Relaxed structures: NaLiGa8

One point defect at a time was put into NaLiGa8: Ga vacancy (site 4 of 4); Li interstitial. The perfect cell has 30 atoms. Its lattice was held, and the atoms relaxed.

NaLiGa8 (C2/m), relaxed in r2SCAN:
{"group": "C2/m", "cell": {"a": 11.88, "b": 4.164, "c": 8.22, "beta": 110.18}, "sites": [["Ga", "4i", 0.1053, 0.5, 0.8119], ["Ga", "4i", 0.1138, 0.5, 0.2989], ["Ga", "4i", 0.2433, 0, 0.8749], ["Ga", "4i", 0.2458, 0.5, 0.6265], ["Li", "2a", 0, 0, 0], ["Na", "2c", 0, 0, 0.5]]}

NaLiGa8 (C2/m), relaxed in r2SCAN+D4:
{"group": "C2/m", "cell": {"a": 11.833, "b": 4.141, "c": 8.164, "beta": 110.13}, "sites": [["Ga", "4i", 0.1049, 0.5, 0.8122], ["Ga", "4i", 0.1138, 0.5, 0.2988], ["Ga", "4i", 0.2429, 0, 0.8747], ["Ga", "4i", 0.2456, 0.5, 0.6266], ["Li", "2a", 0, 0, 0], ["Na", "2c", 0, 0, 0.5]]}

A neutral Ga vacancy (site 4 of 4) in NaLiGa8 (C2/m), 30-atom cell, relaxed in r2SCAN:
29
Lattice="-2.8947 0 7.6934 5.9399 6.2465 0.0455 -5.9399 6.2465 -0.0455" pbc="T T T"
Li 0.116 4.125 0.096
Li 0.116 8.368 0.096
Ga -3.23 4.187 0.935
Ga -3.23 8.306 0.935
Ga -1.803 2.05 1.426
Ga -1.736 6.246 1.402
Ga -1.803 10.443 1.426
Ga 0.618 6.246 2.154
Ga 0.489 2.113 2.305
Ga 0.489 10.38 2.305
Ga 1.987 4.236 2.826
Ga -4.015 6.246 2.815
Ga 1.987 8.257 2.826
Na -1.448 4.211 3.845
Na -1.448 8.282 3.845
Na 4.47 6.246 3.878
Ga -4.852 4.126 4.801
Ga 1.023 6.246 4.809
Ga -4.852 8.367 4.801
Ga -3.423 2.06 5.376
Ga -3.41 6.246 5.402
Ga -3.423 10.433 5.376
Ga -1.126 2.111 6.256
Ga -1.126 10.382 6.256
Ga -1.155 6.246 6.423
Ga -5.657 6.246 6.695
Ga 0.308 4.235 6.834
Ga 0.308 8.258 6.834
Li 2.968 6.246 7.675

A neutral Ga vacancy (site 4 of 4) in NaLiGa8 (C2/m), 30-atom cell, relaxed in PBEsol:
29
Lattice="-2.8544 0 7.5954 5.933 6.2955 0.0735 -5.933 6.2955 -0.0735" pbc="T T T"
Li -5.801 6.296 -0.06
Ga -3.14 4.188 0.934
Ga -3.14 8.403 0.934
Ga -1.778 1.973 1.383
Ga -1.667 6.296 1.372
Ga -1.778 10.618 1.383
Ga 0.783 6.296 1.821
Ga 0.527 2.131 2.255
Ga 0.527 10.46 2.255
Ga 1.979 4.267 2.806
Ga -3.955 6.296 2.796
Ga 1.979 8.324 2.806
Na -1.392 4.268 3.805
Na -1.392 8.323 3.805
Na 4.497 6.296 3.889
Ga -4.814 4.185 4.732
Ga 1.001 6.296 4.733
Ga -4.814 8.406 4.732
Ga -3.408 2.078 5.309
Ga -3.408 10.513 5.309
Ga -3.355 6.296 5.4
Ga -1.117 2.145 6.211
Ga -1.117 10.446 6.211
Ga -5.663 6.296 6.597
Ga 0.298 4.269 6.728
Ga -1.229 6.296 6.715
Ga 0.298 8.322 6.728
Li -2.965 4.065 7.571
Li -2.965 8.526 7.571

A neutral Ga vacancy (site 4 of 4) in NaLiGa8 (C2/m), 30-atom cell, relaxed in r2SCAN+D4:
29
Lattice="-2.8759 0 7.6403 5.9162 6.2121 0.0508 -5.9162 6.2121 -0.0508" pbc="T T T"
Li 0.06 4.082 0.072
Li 0.06 8.343 0.072
Ga -3.201 4.152 0.931
Ga -3.201 8.273 0.931
Ga -1.788 2.004 1.416
Ga -1.722 6.212 1.391
Ga -1.788 10.42 1.416
Ga 0.642 6.212 2.074
Ga 0.495 2.102 2.285
Ga 0.495 10.323 2.285
Ga 1.983 4.217 2.809
Ga -3.986 6.212 2.802
Ga 1.983 8.208 2.809
Na -1.429 4.192 3.817
Na -1.429 8.232 3.817
Na 4.461 6.212 3.868
Ga -4.828 4.108 4.766
Ga 1.004 6.212 4.768
Ga -4.828 8.316 4.766
Ga -3.405 2.045 5.339
Ga -3.405 10.379 5.339
Ga -3.383 6.212 5.375
Ga -1.122 2.102 6.219
Ga -1.122 10.322 6.219
Ga -1.164 6.212 6.451
Ga -5.636 6.212 6.644
Ga 0.311 4.212 6.787
Ga 0.311 8.212 6.787
Li 3.008 6.212 7.641

A neutral Li interstitial in NaLiGa8 (C2/m), 30-atom cell, relaxed in r2SCAN:
{"group": "C2/m", "cell": {"a": 11.88, "b": 12.493, "c": 8.22, "beta": 110.18}, "sites": [["Ga", "4i", 0.1071, 0, 0.2948], ["Ga", "4i", 0.1102, 0, 0.813], ["Ga", "4i", 0.2373, 0, 0.6098], ["Ga", "4i", 0.2496, 0.5, 0.8687], ["Ga", "8j", 0.1027, 0.3385, 0.8163], ["Ga", "8j", 0.1172, 0.3334, 0.3035], ["Ga", "8j", 0.2386, 0.1731, 0.8716], ["Ga", "8j", 0.2453, 0.3346, 0.6305], ["Li", "4g", 0, 0.1623, 0], ["Li", "4i", 0.1186, 0.5, 0.0714], ["Na", "2d", 0, 0.5, 0.5], ["Na", "4h", 0, 0.1696, 0.5]]}

A neutral Li interstitial in NaLiGa8 (C2/m), 30-atom cell, relaxed in PBEsol:
{"group": "C2/m", "cell": {"a": 11.867, "b": 12.591, "c": 8.114, "beta": 109.89}, "sites": [["Ga", "4i", 0.1078, 0, 0.29], ["Ga", "4i", 0.1089, 0, 0.8149], ["Ga", "4i", 0.2357, 0, 0.608], ["Ga", "4i", 0.2439, 0.5, 0.8678], ["Ga", "8j", 0.0996, 0.3393, 0.8224], ["Ga", "8j", 0.1199, 0.333, 0.3035], ["Ga", "8j", 0.2328, 0.1729, 0.8703], ["Ga", "8j", 0.2448, 0.3349, 0.6341], ["Li", "4g", 0, 0.1629, 0], ["Li", "4i", 0.1164, 0.5, 0.0766], ["Na", "2d", 0, 0.5, 0.5], ["Na", "4h", 0, 0.17, 0.5]]}

A neutral Li interstitial in NaLiGa8 (C2/m), 30-atom cell, relaxed in r2SCAN+D4:
{"group": "C2/m", "cell": {"a": 11.833, "b": 12.424, "c": 8.164, "beta": 110.13}, "sites": [["Ga", "4i", 0.1072, 0, 0.2948], ["Ga", "4i", 0.1096, 0, 0.8132], ["Ga", "4i", 0.2372, 0, 0.6103], ["Ga", "4i", 0.2492, 0.5, 0.8688], ["Ga", "8j", 0.1023, 0.3385, 0.817], ["Ga", "8j", 0.117, 0.3333, 0.3035], ["Ga", "8j", 0.2382, 0.1729, 0.8713], ["Ga", "8j", 0.2449, 0.3346, 0.6306], ["Li", "4g", 0, 0.1624, 0], ["Li", "4i", 0.1175, 0.5, 0.0715], ["Na", "2d", 0, 0.5, 0.5], ["Na", "4h", 0, 0.1695, 0.5]]}
